Relaxed structures from a DFT study of B on O's site in HfO2 (P42/nmc)

They can include metastable forms and reference structures, such as a clean host or a free molecule. Learned potentials proposed many of the starting structures, and made any amorphous part.

A periodic cell (BHf20O39, charge -1), relaxed in HSE06:
60
Lattice="3.5764 7.1528 -5.2019 3.5764 7.1528 5.2019 7.1528 -3.5764 -5.2019" pbc="T T T"
O 9.798 2.605 -7.86
O 8.022 4.354 -7.324
Hf 6.068 4.417 -6.577
Hf 9.781 4.378 -6.351
O 10.027 6.358 -5.599
O 6.717 5.976 -5.479
O 9.905 2.542 -5.356
O 6.371 2.768 -5.346
O 13.534 10.238 -5.245
O 8.016 8.021 -5.013
O 4.441 4.523 -4.915
O 8.019 0.808 -4.841
O 11.928 8.26 -4.781
O 8.562 4.425 -4.621
Hf 7.916 -1.193 -4.096
Hf 11.714 6.307 -4.132
Hf 4.483 2.741 -3.855
Hf 8.031 6.268 -3.889
Hf 8.009 9.759 -3.868
Hf 8.08 2.578 -3.794
Hf 11.585 9.922 -3.692
Hf 4.436 6.145 -3.581
O 2.698 3.091 -3.057
O 6.143 9.509 -3.113
O 6.193 -0.729 -3
O 9.924 6.34 -2.996
O 6.222 2.644 -2.811
O 9.965 2.764 -2.755
O 6.278 6.368 -2.841
O 9.755 9.861 -2.77
O 4.291 0.917 -2.451
O 4.31 8.035 -2.446
O 8.08 8.044 -2.361
O 7.836 11.373 -2.283
O 8.089 1.137 -2.175
O 4.551 4.457 -2.201
O 7.999 4.486 -2.201
O 11.533 8.166 -2.204
Hf 10.029 4.678 -1.735
Hf 6.181 8.136 -1.456
Hf 6.113 0.906 -1.432
Hf 2.603 4.364 -1.3
Hf 2.52 0.601 -1.179
Hf 9.795 8.129 -1.22
Hf 6.319 4.393 -1.09
Hf 6.24 11.941 -1.115
O 6.122 9.925 -0.475
O 2.471 2.519 -0.429
O 9.652 6.263 -0.367
O 6.223 6.327 -0.255
O 6.264 2.56 -0.184
B 0.558 0.316 -0.121
O 4.47 8.032 0.054
O 7.988 8.188 0.199
O 4.506 4.385 0.343
O 7.733 4.51 0.526
Hf 4.491 6.303 1.16
Hf 7.962 6.399 1.244
O 6.155 6.091 2.389
O 4.703 8.23 2.456

A periodic cell (BHf20O39, charge -2, net moment 1 μB), relaxed in HSE06:
60
Lattice="3.5764 7.1528 -5.2019 3.5764 7.1528 5.2019 7.1528 -3.5764 -5.2019" pbc="T T T"
O 9.908 2.902 -8.285
O 8.053 4.546 -7.572
Hf 9.88 4.403 -6.613
Hf 6.306 4.444 -6.519
O 10.183 2.612 -5.726
O 6.193 2.671 -5.358
O 9.884 6.125 -5.407
O 6.567 6.181 -5.445
O 8.163 0.871 -4.986
O 8.218 4.225 -5.013
O 4.466 4.664 -4.964
O 11.517 8.046 -4.872
O 8.459 7.975 -4.596
Hf 8.142 6.051 -4.013
Hf 11.711 9.91 -4.033
Hf 4.413 2.884 -3.944
Hf 11.629 6.267 -3.907
Hf 8.049 -0.899 -3.798
Hf 7.919 2.573 -3.769
Hf 4.675 6.425 -3.812
Hf 8.087 9.786 -3.773
O 9.837 2.318 -3.14
O 6.306 -0.958 -2.809
O 2.692 2.577 -2.77
O 6.114 2.552 -2.81
O 6.467 6.345 -2.809
O 10.012 9.837 -2.824
O 6.248 9.909 -2.817
O 9.837 6.369 -2.742
O 8.038 4.351 -2.458
O 4.499 4.463 -2.352
O 7.973 0.924 -2.277
O 11.825 8.04 -2.345
O 4.591 8.06 -2.307
O 8.125 11.46 -2.278
O 4.467 0.576 -2.056
O 8.126 8.398 -2.032
Hf 2.472 0.777 -1.477
Hf 10.03 8.142 -1.386
Hf 6.292 11.714 -1.404
Hf 6.292 4.497 -1.255
Hf 2.803 4.26 -1.177
Hf 9.813 4.745 -1.178
Hf 6.332 8.14 -1.164
Hf 6.22 0.874 -1.132
O 9.54 2.77 -0.531
O 6.355 2.736 -0.261
O 6.19 6.265 -0.282
O 2.989 2.497 -0.207
O 9.532 6.564 -0.183
O 6.241 10.017 -0.197
B 0.889 0.975 0.073
O 8.016 4.603 0.228
O 4.589 8.122 0.191
O 4.564 4.395 0.294
O 7.646 8.154 0.602
Hf 4.443 6.308 1.132
Hf 8.056 6.354 1.435
O 6.143 6.213 2.36
O 4.266 7.969 2.601

A periodic cell (BHf20O39, charge -3), relaxed in HSE06:
60
Lattice="3.5764 7.1528 -5.2019 3.5764 7.1528 5.2019 7.1528 -3.5764 -5.2019" pbc="T T T"
O 9.898 2.842 -8.271
O 8.051 4.546 -7.557
Hf 9.868 4.411 -6.612
Hf 6.291 4.457 -6.524
O 10.215 2.629 -5.724
O 6.195 2.676 -5.364
O 9.862 6.101 -5.396
O 6.56 6.173 -5.416
O 8.187 0.879 -4.998
O 8.219 4.21 -5.003
O 4.457 4.671 -4.985
O 11.453 8.017 -4.853
O 8.453 7.957 -4.584
Hf 4.41 2.895 -3.96
Hf 8.136 6.035 -3.991
Hf 11.706 9.882 -4.039
Hf 8.023 -0.931 -3.85
Hf 11.614 6.256 -3.883
Hf 7.904 2.559 -3.756
Hf 4.67 6.466 -3.845
Hf 8.105 9.797 -3.807
O 9.845 2.341 -3.142
O 6.247 9.904 -2.881
O 6.298 -0.951 -2.789
O 6.088 2.471 -2.833
O 2.693 2.604 -2.803
O 6.476 6.386 -2.784
O 10.015 9.836 -2.829
O 9.824 6.363 -2.722
O 7.996 4.333 -2.46
O 4.545 4.465 -2.364
O 7.974 0.92 -2.275
O 11.813 8.036 -2.346
O 4.572 8.067 -2.312
O 8.122 11.443 -2.291
O 4.445 0.542 -2.035
O 8.135 8.42 -2.023
Hf 2.462 0.821 -1.389
Hf 10.027 8.126 -1.375
Hf 6.29 11.698 -1.436
Hf 2.826 4.304 -1.221
Hf 6.3 4.529 -1.22
Hf 6.332 8.146 -1.191
Hf 6.209 0.859 -1.141
Hf 9.859 4.688 -1.123
O 9.421 2.712 -0.557
O 3.166 2.563 -0.313
O 6.333 2.731 -0.275
O 6.226 6.298 -0.258
O 6.238 10.022 -0.23
O 9.555 6.554 -0.146
B 0.881 0.965 0.077
O 4.604 8.135 0.189
O 4.625 4.447 0.313
O 8.002 4.599 0.255
O 7.656 8.165 0.598
Hf 4.459 6.337 1.148
Hf 8.044 6.366 1.455
O 6.132 6.207 2.389
O 4.28 7.998 2.605

A periodic cell (BHf20O39, charge +5), relaxed in DD-RSH-CAM:
60
Lattice="3.5764 7.1528 -5.2019 3.5764 7.1528 5.2019 7.1528 -3.5764 -5.2019" pbc="T T T"
O 9.8 2.711 -8.048
O 8.086 4.475 -7.557
Hf 6.306 4.435 -6.481
Hf 9.951 4.553 -6.542
O 5.659 6.429 -5.569
O 6.226 2.631 -5.473
O 9.785 2.775 -5.489
O 9.951 6.363 -5.365
O 6.533 -1.063 -5.321
O 7.919 7.915 -5.116
O 7.841 4.657 -5.018
O 8.06 0.973 -4.934
O 11.906 8.227 -4.948
O 4.435 4.34 -4.846
Hf 4.494 2.518 -3.971
Hf 7.993 2.843 -3.981
Hf 11.69 6.392 -4.019
Hf 7.996 9.684 -4.014
Hf 8.184 6.295 -3.805
Hf 8.129 -0.702 -3.73
Hf 4.464 6.025 -3.679
Hf 11.479 9.902 -3.706
O 9.692 2.912 -2.93
O 6.298 6.417 -2.95
O 9.63 10.23 -2.852
O 6.267 -0.872 -2.765
O 2.631 2.601 -2.794
O 6.273 2.711 -2.826
O 9.975 6.112 -2.755
O 6.443 10.019 -2.723
O 4.575 0.935 -2.491
O 4.533 8.138 -2.501
O 7.898 4.615 -2.407
O 8.2 8.017 -2.447
O 11.52 8.155 -2.372
O 8.088 0.836 -2.324
O 4.429 4.522 -2.234
Hf 6.272 0.894 -1.37
Hf 2.864 0.974 -1.443
Hf 9.626 4.509 -1.407
Hf 6.345 7.931 -1.363
Hf 6.212 4.359 -1.245
Hf 2.594 4.525 -1.206
Hf 6.26 11.51 -1.186
Hf 9.892 7.889 -1.147
O 6.138 6.185 -0.317
O 6.855 13.598 -0.336
O 6.183 2.593 -0.167
O 6.275 9.729 -0.206
O 2.476 2.548 -0.135
O 8.1 7.876 0.138
O 8.101 4.37 0.168
O 4.444 8.088 0.284
O 4.273 4.415 0.368
Hf 4.43 6.283 1.235
Hf 8.098 6.151 1.328
O 6.357 6.358 2.27
O 4.436 5.201 3.198
O 4.47 7.648 3.227
B 4.464 6.421 4.017

A periodic cell (BHf20O39, charge +4, net moment 1 μB), relaxed in DD-RSH-CAM:
60
Lattice="3.5764 7.1528 -5.2019 3.5764 7.1528 5.2019 7.1528 -3.5764 -5.2019" pbc="T T T"
O 9.796 2.783 -8.08
O 8.053 4.499 -7.535
Hf 6.296 4.404 -6.452
Hf 9.915 4.559 -6.474
O 5.674 6.356 -5.642
O 6.245 2.62 -5.455
O 9.785 2.737 -5.49
O 6.459 -1.037 -5.334
O 9.925 6.396 -5.349
O 7.878 7.901 -5.095
O 7.877 4.615 -4.993
O 11.898 8.235 -4.957
O 8.057 0.911 -4.936
O 4.46 4.356 -4.839
Hf 8 2.752 -3.974
Hf 11.684 6.407 -3.999
Hf 8.009 9.677 -4.029
Hf 4.483 2.552 -3.95
Hf 8.111 -0.881 -3.795
Hf 8.199 6.277 -3.796
Hf 4.465 6.167 -3.741
Hf 11.488 9.912 -3.7
O 6.306 6.521 -3.02
O 9.677 2.924 -2.932
O 6.263 -0.898 -2.772
O 2.634 2.607 -2.795
O 6.276 2.72 -2.815
O 9.638 10.21 -2.841
O 9.995 6.109 -2.736
O 6.445 9.957 -2.749
O 4.576 0.939 -2.468
O 8.247 8.018 -2.452
O 7.878 4.677 -2.357
O 11.544 8.159 -2.375
O 8.095 0.824 -2.345
O 4.434 4.576 -2.252
O 4.537 8.18 -2.258
Hf 6.305 0.893 -1.395
Hf 2.853 0.963 -1.423
Hf 9.621 4.502 -1.387
Hf 6.4 7.956 -1.389
Hf 6.174 4.364 -1.224
Hf 2.624 4.504 -1.225
Hf 6.234 11.493 -1.213
Hf 9.907 7.894 -1.144
O 6.826 13.517 -0.406
O 6.128 6.218 -0.347
O 2.555 2.613 -0.194
O 6.182 2.575 -0.173
O 6.26 9.731 -0.2
O 8.103 7.913 0.149
O 8.091 4.369 0.19
O 4.349 4.417 0.35
O 4.344 8.112 0.411
Hf 4.441 6.294 1.236
Hf 8.103 6.171 1.326
O 6.345 6.405 2.22
O 4.433 5.154 3.146
O 4.461 7.622 3.227
B 4.457 6.374 3.972

A periodic cell (BHf20O39, charge +3), relaxed in DD-RSH-CAM:
60
Lattice="3.5764 7.1528 -5.2019 3.5764 7.1528 5.2019 7.1528 -3.5764 -5.2019" pbc="T T T"
O 9.719 2.666 -8.007
O 7.981 4.518 -7.599
Hf 6.193 4.479 -6.468
Hf 9.788 4.556 -6.521
O 5.731 6.437 -5.542
O 10.023 6.359 -5.484
O 6.31 2.672 -5.431
O 9.717 2.758 -5.439
O 8.055 0.859 -4.961
O 7.917 4.663 -5.04
O 7.95 7.962 -5.033
O 11.835 8.264 -5.004
O 4.494 4.391 -4.895
Hf 8.08 -1.039 -3.977
Hf 11.696 6.39 -4.038
Hf 4.517 2.617 -3.944
Hf 8.052 2.72 -3.943
Hf 7.985 9.778 -3.942
Hf 8.09 6.292 -3.808
Hf 11.493 9.891 -3.766
Hf 4.419 6.13 -3.629
O 6.33 -1.009 -2.893
O 2.704 2.505 -2.906
O 9.825 2.865 -2.86
O 9.898 6.081 -2.889
O 6.249 9.741 -2.874
O 6.257 2.714 -2.831
O 6.269 6.285 -2.846
O 9.746 9.886 -2.777
O 4.685 0.835 -2.481
O 8.137 0.99 -2.393
O 7.904 4.505 -2.447
O 8.107 7.978 -2.387
O 11.57 7.995 -2.405
O 8.028 11.708 -2.359
O 4.391 4.475 -2.279
O 4.449 7.931 -2.267
Hf 2.983 0.979 -1.452
Hf 6.414 0.953 -1.373
Hf 9.589 4.554 -1.422
Hf 6.179 4.42 -1.28
Hf 6.283 8 -1.295
Hf 9.846 8.045 -1.253
Hf 6.311 11.654 -1.289
Hf 2.575 4.528 -1.208
B 0.929 0.127 -0.427
O 2.641 2.643 -0.271
O 9.849 6.231 -0.252
O 6.207 9.85 -0.311
O 6.827 13.59 -0.329
O 6.175 2.645 -0.2
O 6.265 6.187 -0.24
O 8.111 4.364 0.166
O 8.038 8.025 0.176
O 4.368 4.463 0.275
O 4.519 8.049 0.443
Hf 4.492 6.221 1.323
Hf 8.089 6.222 1.272
O 6.3 6.394 2.342
O 4.497 7.94 3.493

A periodic cell (BHf20O39, charge +2, net moment 1 μB), relaxed in DD-RSH-CAM:
60
Lattice="3.5764 7.1528 -5.2019 3.5764 7.1528 5.2019 7.1528 -3.5764 -5.2019" pbc="T T T"
O 9.814 2.736 -8.106
O 7.974 4.523 -7.603
Hf 9.784 4.511 -6.529
Hf 6.224 4.557 -6.463
O 6.816 -1.167 -5.477
O 6.259 2.732 -5.511
O 9.885 2.683 -5.532
O 9.902 6.276 -5.484
O 13.336 9.773 -5.519
B 7.752 -2.304 -5.406
O 6.233 6.319 -5.395
O 8.034 0.948 -4.954
O 8.05 4.522 -5.039
O 11.668 8.018 -4.956
O 8.076 8.056 -4.965
O 4.463 4.5 -4.93
Hf 7.99 2.752 -4
Hf 4.387 6.397 -3.992
Hf 11.623 9.854 -3.968
Hf 4.451 2.626 -3.891
Hf 7.946 6.273 -3.868
Hf 11.557 6.301 -3.907
Hf 8.077 9.823 -3.91
Hf 8.121 -0.752 -3.722
O 9.806 2.907 -2.97
O 6.256 -0.861 -2.871
O 2.613 2.459 -2.857
O 6.277 2.574 -2.91
O 9.803 6.067 -2.859
O 9.843 9.727 -2.869
O 6.115 6.309 -2.837
O 6.37 9.802 -2.777
O 7.792 4.501 -2.496
O 4.554 0.883 -2.378
O 11.633 7.969 -2.379
O 8.055 11.696 -2.371
O 8.167 0.881 -2.327
O 4.384 4.279 -2.349
O 8.066 7.902 -2.341
O 4.459 8.142 -2.311
Hf 9.497 4.334 -1.463
Hf 6.351 0.899 -1.34
Hf 2.894 0.962 -1.266
Hf 2.63 4.464 -1.299
Hf 6.105 4.473 -1.318
Hf 6.251 7.987 -1.325
Hf 9.865 8.075 -1.298
Hf 6.356 11.512 -1.206
O 6.333 2.694 -0.287
O 2.769 2.75 -0.202
O 6.236 6.247 -0.23
O 6.399 9.742 -0.214
O 4.529 4.453 0.246
O 8.102 4.534 0.176
O 8.303 7.899 0.236
O 4.497 8.047 0.414
Hf 4.457 6.198 1.245
Hf 7.973 6.249 1.388
O 6.2 6.41 2.384
O 4.434 8.006 3.652

A periodic cell (BHf20O39, charge +1), relaxed in DD-RSH-CAM:
60
Lattice="3.5764 7.1528 -5.2019 3.5764 7.1528 5.2019 7.1528 -3.5764 -5.2019" pbc="T T T"
O 9.722 2.722 -8.008
O 8.034 4.635 -7.504
Hf 9.869 4.529 -6.558
Hf 6.233 4.502 -6.469
O 6.24 2.645 -5.521
O 5.698 6.437 -5.544
O 9.683 2.789 -5.434
O 9.818 6.239 -5.442
O 13.232 9.694 -5.442
O 4.426 4.391 -4.956
O 7.994 7.995 -4.987
O 8.053 0.869 -4.939
O 7.765 4.601 -4.925
O 11.505 8.012 -4.933
Hf 8.188 -1.112 -4.085
Hf 4.523 2.6 -3.99
Hf 8.072 9.838 -3.964
Hf 8.07 2.727 -3.883
Hf 11.632 6.288 -3.939
Hf 11.585 9.813 -3.94
Hf 4.393 6.122 -3.773
Hf 8.13 6.26 -3.812
O 2.71 2.446 -2.982
O 6.231 2.796 -2.921
O 9.922 2.887 -2.878
O 6.26 6.197 -2.904
O 6.286 9.8 -2.913
O 9.838 9.896 -2.881
O 6.439 -0.947 -2.843
O 9.898 6.109 -2.828
O 4.72 0.848 -2.465
O 4.504 7.933 -2.351
O 8.111 7.975 -2.379
O 11.629 7.963 -2.368
O 8.052 11.669 -2.391
O 8.124 1.13 -2.325
O 4.348 4.48 -2.331
O 7.981 4.466 -2.349
Hf 2.976 1.057 -1.404
Hf 6.17 4.465 -1.36
Hf 6.406 0.866 -1.32
Hf 6.312 7.991 -1.34
Hf 9.875 7.975 -1.258
Hf 6.313 11.579 -1.333
Hf 9.662 4.352 -1.233
Hf 2.588 4.616 -1.227
O 6.196 2.67 -0.3
O 2.8 2.813 -0.334
O 6.199 6.243 -0.314
O 6.185 9.804 -0.348
B 1.21 0.52 -0.203
O 9.871 6.194 -0.21
O 4.465 4.517 0.247
O 8.056 7.988 0.181
O 8.034 4.46 0.276
O 4.439 8.034 0.385
Hf 4.565 6.221 1.298
Hf 8.189 6.243 1.357
O 6.301 6.428 2.322
O 4.504 8.076 3.596

A periodic cell (BHf20O39, net moment 1 μB), relaxed in DD-RSH-CAM:
60
Lattice="3.5764 7.1528 -5.2019 3.5764 7.1528 5.2019 7.1528 -3.5764 -5.2019" pbc="T T T"
O 9.763 2.614 -7.864
O 8.027 4.415 -7.373
Hf 6.108 4.426 -6.557
Hf 9.786 4.399 -6.356
O 10.043 6.37 -5.597
O 6.58 6.066 -5.486
O 9.88 2.567 -5.357
O 6.35 2.753 -5.353
O 13.696 10.213 -5.297
O 7.993 8.036 -5.021
O 4.456 4.524 -4.899
O 8.007 0.821 -4.838
O 11.974 8.266 -4.781
O 8.456 4.457 -4.695
Hf 7.958 -1.142 -4.052
Hf 11.717 6.305 -4.11
Hf 4.478 2.72 -3.879
Hf 7.988 6.291 -3.909
Hf 8.013 9.763 -3.851
Hf 8.071 2.611 -3.805
Hf 11.542 9.898 -3.682
Hf 4.408 6.125 -3.548
O 6.156 9.551 -3.059
O 6.213 -0.728 -2.996
O 2.708 3.043 -3.023
O 9.886 6.307 -3.024
O 6.208 2.65 -2.807
O 9.96 2.77 -2.768
O 6.268 6.361 -2.832
O 9.754 9.86 -2.751
O 4.319 0.91 -2.444
O 4.323 8.02 -2.422
O 8.077 8.036 -2.364
O 7.884 11.419 -2.271
O 8.094 1.13 -2.188
O 4.529 4.482 -2.186
O 7.98 4.454 -2.242
O 11.517 8.127 -2.217
Hf 9.987 4.685 -1.766
Hf 6.146 0.908 -1.439
Hf 6.189 8.099 -1.431
Hf 2.589 4.381 -1.29
Hf 2.603 0.69 -1.249
Hf 9.786 8.108 -1.205
Hf 6.312 4.37 -1.104
Hf 6.246 11.876 -1.134
O 2.457 2.537 -0.401
O 9.673 6.236 -0.372
O 6.155 9.899 -0.434
O 6.266 2.55 -0.166
O 6.226 6.291 -0.249
B 0.545 0.382 -0.083
O 4.469 8.029 0.071
O 8.001 8.142 0.214
O 4.481 4.375 0.341
O 7.789 4.462 0.474
Hf 4.491 6.286 1.161
Hf 7.978 6.332 1.248
O 6.162 6.116 2.378
O 4.679 8.221 2.476

A periodic cell (BHf20O39, charge -1), relaxed in DD-RSH-CAM:
60
Lattice="3.5764 7.1528 -5.2019 3.5764 7.1528 5.2019 7.1528 -3.5764 -5.2019" pbc="T T T"
O 9.796 2.603 -7.861
O 8.026 4.347 -7.325
Hf 6.078 4.423 -6.575
Hf 9.784 4.377 -6.347
O 10.028 6.358 -5.602
O 6.721 5.987 -5.489
O 9.908 2.543 -5.358
O 6.365 2.767 -5.352
O 13.538 10.226 -5.251
O 8.02 8.026 -5.008
O 4.442 4.517 -4.904
O 8.018 0.813 -4.84
O 11.928 8.256 -4.779
O 8.555 4.426 -4.624
Hf 7.92 -1.183 -4.09
Hf 11.712 6.304 -4.129
Hf 4.484 2.737 -3.853
Hf 8.025 6.27 -3.895
Hf 8.011 9.761 -3.863
Hf 8.078 2.58 -3.795
Hf 11.586 9.919 -3.692
Hf 4.434 6.142 -3.575
O 2.698 3.085 -3.057
O 6.146 9.507 -3.11
O 6.194 -0.728 -3.003
O 9.916 6.333 -3.001
O 6.222 2.64 -2.815
O 9.96 2.763 -2.76
O 6.276 6.37 -2.844
O 9.758 9.864 -2.772
O 4.3 0.913 -2.449
O 4.312 8.032 -2.439
O 8.078 8.048 -2.36
O 7.846 11.376 -2.274
O 8.09 1.143 -2.173
O 4.549 4.456 -2.198
O 7.991 4.486 -2.203
O 11.531 8.166 -2.202
Hf 10.019 4.677 -1.736
Hf 6.18 8.133 -1.456
Hf 6.119 0.908 -1.43
Hf 2.6 4.367 -1.302
Hf 2.523 0.612 -1.188
Hf 9.792 8.131 -1.223
Hf 6.317 4.395 -1.087
Hf 6.244 11.932 -1.114
O 6.116 9.92 -0.471
O 2.471 2.525 -0.428
O 9.656 6.271 -0.374
O 6.222 6.327 -0.254
O 6.262 2.564 -0.189
B 0.553 0.31 -0.121
O 4.468 8.03 0.056
O 7.99 8.186 0.203
O 4.508 4.387 0.35
O 7.732 4.508 0.527
Hf 4.49 6.304 1.163
Hf 7.966 6.397 1.24
O 6.159 6.098 2.384
O 4.693 8.23 2.455

A periodic cell (BHf20O39, charge -2, net moment 1 μB), relaxed in DD-RSH-CAM:
60
Lattice="3.5764 7.1528 -5.2019 3.5764 7.1528 5.2019 7.1528 -3.5764 -5.2019" pbc="T T T"
O 9.901 2.899 -8.278
O 8.054 4.546 -7.571
Hf 9.878 4.406 -6.61
Hf 6.309 4.444 -6.521
O 10.183 2.617 -5.72
O 6.569 6.176 -5.453
O 6.198 2.672 -5.367
O 9.882 6.129 -5.408
O 8.158 0.872 -4.977
O 8.218 4.233 -5.006
O 4.469 4.656 -4.954
O 11.514 8.043 -4.867
O 8.456 7.98 -4.603
Hf 8.135 6.06 -4.017
Hf 11.708 9.908 -4.034
Hf 4.418 2.876 -3.943
Hf 11.629 6.265 -3.905
Hf 8.051 -0.894 -3.789
Hf 7.925 2.58 -3.771
Hf 4.667 6.415 -3.802
Hf 8.084 9.79 -3.774
O 9.84 2.323 -3.136
O 6.307 -0.958 -2.81
O 2.693 2.582 -2.777
O 6.121 2.555 -2.818
O 6.459 6.339 -2.814
O 10.008 9.834 -2.828
O 6.249 9.914 -2.816
O 9.834 6.361 -2.749
O 8.033 4.355 -2.456
O 7.977 0.929 -2.274
O 4.499 4.454 -2.343
O 11.815 8.033 -2.335
O 4.588 8.058 -2.299
O 8.127 11.463 -2.274
O 4.475 0.579 -2.064
O 8.118 8.397 -2.038
Hf 2.484 0.782 -1.481
Hf 10.018 8.138 -1.386
Hf 6.295 11.713 -1.402
Hf 6.291 4.496 -1.252
Hf 2.798 4.268 -1.177
Hf 9.813 4.736 -1.186
Hf 6.328 8.139 -1.161
Hf 6.224 0.876 -1.132
O 9.534 2.764 -0.53
O 6.356 2.736 -0.264
O 6.187 6.265 -0.285
O 2.993 2.51 -0.215
O 9.527 6.556 -0.196
O 6.243 10.014 -0.199
B 0.893 0.973 0.078
O 8.015 4.598 0.228
O 4.59 8.123 0.194
O 4.564 4.401 0.297
O 7.65 8.15 0.597
Hf 4.447 6.31 1.134
Hf 8.062 6.349 1.43
O 6.151 6.219 2.355
O 4.278 7.972 2.599

A periodic cell (BHf20O39, charge -3), relaxed in DD-RSH-CAM:
60
Lattice="3.5764 7.1528 -5.2019 3.5764 7.1528 5.2019 7.1528 -3.5764 -5.2019" pbc="T T T"
O 9.891 2.841 -8.266
O 8.052 4.546 -7.554
Hf 9.867 4.413 -6.609
Hf 6.293 4.457 -6.526
O 10.214 2.632 -5.721
O 6.2 2.677 -5.373
O 9.861 6.105 -5.398
O 6.561 6.168 -5.423
O 8.181 0.881 -4.99
O 8.22 4.217 -4.996
O 4.461 4.662 -4.975
O 11.452 8.015 -4.848
O 8.451 7.962 -4.59
Hf 4.415 2.886 -3.958
Hf 8.131 6.044 -3.994
Hf 11.703 9.88 -4.039
Hf 11.614 6.255 -3.882
Hf 8.024 -0.926 -3.841
Hf 7.91 2.565 -3.758
Hf 4.663 6.457 -3.838
Hf 8.101 9.801 -3.809
O 9.847 2.344 -3.138
O 6.247 9.909 -2.879
O 6.298 -0.951 -2.79
O 6.095 2.473 -2.841
O 2.693 2.61 -2.809
O 6.469 6.381 -2.788
O 10.011 9.835 -2.833
O 9.823 6.358 -2.73
O 7.99 4.337 -2.458
O 4.543 4.457 -2.355
O 7.977 0.925 -2.273
O 11.804 8.031 -2.338
O 4.57 8.065 -2.306
O 8.123 11.445 -2.287
O 4.453 0.544 -2.042
O 8.129 8.417 -2.027
Hf 2.474 0.824 -1.396
Hf 10.018 8.123 -1.375
Hf 6.292 11.697 -1.434
Hf 2.821 4.309 -1.222
Hf 6.299 4.527 -1.216
Hf 6.329 8.144 -1.188
Hf 6.213 0.862 -1.14
Hf 9.858 4.681 -1.13
O 9.417 2.707 -0.555
O 3.168 2.573 -0.318
O 6.334 2.731 -0.277
O 6.223 6.297 -0.261
O 9.551 6.548 -0.155
O 6.24 10.019 -0.233
B 0.885 0.963 0.081
O 4.605 8.135 0.192
O 4.625 4.451 0.316
O 8 4.595 0.255
O 7.66 8.161 0.595
Hf 4.462 6.337 1.149
Hf 8.049 6.362 1.451
O 6.139 6.21 2.383
O 4.289 8 2.603
